Relaxed structures: AlTaO4

Films of AlTaO4 with (110) faces were cut to different thicknesses. Each has the bulk's composition, and bare surfaces. Indices refer to the conventional cell of the ordered crystal (I41md). On the tetragonal axes of the simpler crystal in which Al and Ta aren't told apart, (110) is of the type {100}. The in-plane lattice was held at the bulk's, and all atoms relaxed.

The (110) surface of AlTaO4 (I41md), 4.6 Å film, relaxed in r2SCAN (VASP):
12
Lattice="5.4494 0.0033 0 -2.2357 4.9697 0 0 0 17.1247" pbc="T T F"
O -0.664 2.101 6.463
O 1.285 4.558 6.525
Ta -0.089 3.641 7.348
Al 3.678 1.126 7.558
O 1.926 0.561 8.145
O 3.504 2.933 8.298
O 0.78 2.931 8.826
O 4.651 0.562 8.98
Al 0.953 1.125 9.567
Ta 2.636 3.643 9.777
O -1.439 4.556 10.6
O 2.061 2.102 10.662

The (110) surface of AlTaO4 (I41md), 4.6 Å film, relaxed in PBEsol (GPAW):
12
Lattice="5.4607 -0.0005 0 -2.2438 4.9784 0 0 0 17.1247" pbc="T T F"
O -0.663 2.112 6.454
O 1.279 4.557 6.509
Ta -0.088 3.646 7.351
Al 3.683 1.123 7.55
O 1.919 0.554 8.134
O 3.521 2.941 8.299
O 0.791 2.942 8.826
O 4.649 0.553 8.99
Al 0.952 1.123 9.575
Ta 2.643 3.645 9.774
O -1.451 4.558 10.616
O 2.067 2.112 10.671

The (110) surface of AlTaO4 (I41md), 6.9 Å film, relaxed in r2SCAN (VASP):
18
Lattice="5.4494 0.0033 0 -2.2357 4.9697 0 0 0 19.4137" pbc="T T F"
O -0.701 2.153 6.468
O 1.086 4.668 6.501
Ta -0.19 3.681 7.4
Al 3.529 1.227 7.518
O 3.376 2.964 8.232
O 1.836 0.584 8.262
O 4.644 0.581 8.849
O 0.785 2.959 8.85
Al 0.817 1.265 9.707
Ta 2.488 3.85 9.707
O 2.375 1.931 10.564
O -1.378 4.473 10.565
O -0.222 1.914 11.151
O 1.315 4.295 11.182
Al -0.331 3.722 11.895
Ta 3.434 1.339 12.014
O 2.251 0.246 12.946
O 3.809 2.907 12.913

The (110) surface of AlTaO4 (I41md), 6.9 Å film, relaxed in PBEsol (GPAW):
18
Lattice="5.4607 -0.0005 0 -2.2438 4.9784 0 0 0 19.4137" pbc="T T F"
O -0.7 2.164 6.461
O 1.065 4.671 6.48
Ta -0.196 3.686 7.405
Al 3.522 1.231 7.505
O 3.375 2.98 8.221
O 1.826 0.582 8.253
O 4.642 0.579 8.848
O 0.788 2.974 8.852
Al 0.818 1.266 9.707
Ta 2.494 3.86 9.707
O 2.388 1.94 10.561
O -1.379 4.47 10.565
O -0.219 1.904 11.161
O 1.33 4.301 11.193
Al -0.325 3.716 11.909
Ta 3.441 1.335 12.009
O 3.821 2.889 12.933
O 2.26 0.251 12.953

The (110) surface of AlTaO4 (I41md), 9.2 Å film, relaxed in r2SCAN (VASP):
24
Lattice="5.4494 0.0033 0 -2.2357 4.9697 0 0 0 21.7027" pbc="T T F"
O -0.663 2.116 6.455
O 1.163 4.623 6.486
Ta -0.129 3.647 7.372
Al 3.611 1.173 7.525
O 1.904 0.545 8.233
O 3.461 2.945 8.26
O 0.834 2.918 8.815
O 4.701 0.519 8.857
Al 0.88 1.205 9.64
Ta 2.552 3.746 9.746
O 2.352 1.925 10.56
O -1.383 4.476 10.621
O -0.265 1.991 11.082
O 1.234 4.409 11.143
Ta 3.67 1.261 11.957
Al -0.238 3.69 12.062
O 3.583 3.004 12.846
O 1.952 0.433 12.888
O 4.578 0.46 13.443
O 0.786 3.03 13.47
Al 2.493 3.658 14.178
Ta 0.989 1.162 14.331
O 2.281 2.138 15.217
O -1.781 4.601 15.248

The (110) surface of AlTaO4 (I41md), 9.2 Å film, relaxed in PBEsol (GPAW):
24
Lattice="5.4607 -0.0005 0 -2.2438 4.9784 0 0 0 21.7027" pbc="T T F"
O -0.661 2.125 6.446
O 1.15 4.625 6.465
Ta -0.129 3.65 7.372
Al 3.61 1.173 7.513
O 1.897 0.541 8.219
O 3.471 2.959 8.255
O 0.844 2.931 8.811
O 4.701 0.507 8.857
Al 0.879 1.204 9.636
Ta 2.562 3.746 9.749
O 2.364 1.927 10.557
O -1.385 4.481 10.626
O -0.263 1.992 11.076
O 1.242 4.416 11.146
Ta 3.684 1.257 11.953
Al -0.243 3.693 12.066
O 3.579 2.996 12.845
O 1.966 0.442 12.891
O 4.593 0.469 13.448
O 0.775 3.03 13.484
Al 2.488 3.662 14.189
Ta 0.993 1.161 14.33
O 2.272 2.135 15.238
O -1.783 4.614 15.256
